Computed properties of WRu3In2 (P4/mmm)

WRu3In2 was modelled from WNi3Zn2 (P4/mmm) by replacing Zn by Mg, then replacing Mg by In, then replacing Ni by Ru.

Structure relaxed by r2SCAN in our DFT code. Relaxed separately: the hybrid HSE06 (our DFT code), PBEsol (our DFT code) and the machine-learned potential PET-OMat-S.

Computing times, on virtual CPUs of a shared AMD EPYC server
Method | k-points | One run
r2SCAN (our DFT code) | 12×12×4 | 48 s on 1 CPU
PBEsol (our DFT code) | 12×12×4 | 27 s on 1 CPU
LAK (VASP) | 12×12×4 | not given
SCAN+rVV10 (VASP) | 12×12×4 | not given
HSE06 (our DFT code) | 10×10×3 | 47 s on 4 CPUs
PET-OMat-S | n/a | under 1 s on 1 CPU
One run is the wall time to compute the 6-atom cell from scratch, at fixed geometry with those k-points, plus any analysis of its bands, orbitals and charges, which differs between methods.

r2SCAN: This metal's phonons change too much with the k-mesh or smearing to give. HSE06 tends to make a metal's bands too wide and its moments too large, so a GGA is often nearer to measurement. The density of states is a broadened average over interpolated bands, and can be 20% or more from the value at the Fermi level itself.

{"space_group": "P4/mmm (No. 123)", "abc_angstrom": [3.146, 3.146, 9.637], "angles": [90, 90, 90], "sites": [["Ru", "1d", 0.5, 0.5, 0.5], ["Ru", "2h", 0.5, 0.5, 0.1519], ["In", "2g", 0, 0, 0.3353], ["W", "1a", 0, 0, 0]]}

Formation energy (eV/atom): r2SCAN gives −0.020, HSE06 gives −0.095, PBEsol gives 0.041, PET-OMat-S gives 0.049
Volume per atom (Å³): r2SCAN gives 15.90, HSE06 gives 15.77, PBEsol gives 15.66, PET-OMat-S gives 16.31
Bulk modulus (GPa): HSE06 gives 210, PBEsol gives 214, PET-OMat-S gives 184
Density of states at E_F (states/eV per atom): r2SCAN gives 0.58, HSE06 gives 0.38, PBEsol gives 0.64
Shear modulus (GPa): PBEsol gives 75, PET-OMat-S gives 73
Debye temperature from elasticity (K): PBEsol gives 324, PET-OMat-S gives 323

It has no band gap in r2SCAN, and the states at the Fermi level are mainly Ru d and W d. It has none in HSE06 either.

At 0 K, r2SCAN finds no imaginary vibration at the zone centre.